Relaxed structures: Ir2P

The outermost plane of Ir on both faces of a (111) film of Ir2P was replaced by Co, Ru or Rh. The film has 9 atoms in its cell. They relaxed, at the in-plane lattice that an earlier step gave it.

A (111) film of Ir2P, about 10 Å thick, with Rh for the outermost Ir, relaxed in PBE (Quantum ESPRESSO):
9
Lattice="3.9526 0 0 -1.9763 3.4231 0 0 0 20.87" pbc="T T F"
Rh 0 0 6.484
P 1.976 1.141 7.24
Ir 0 2.282 8.023
Ir 1.976 1.141 9.628
P 0 2.282 10.435
Ir 0 0 11.242
Ir 0 2.282 12.847
P 0 0 13.63
Rh 1.976 1.141 14.386
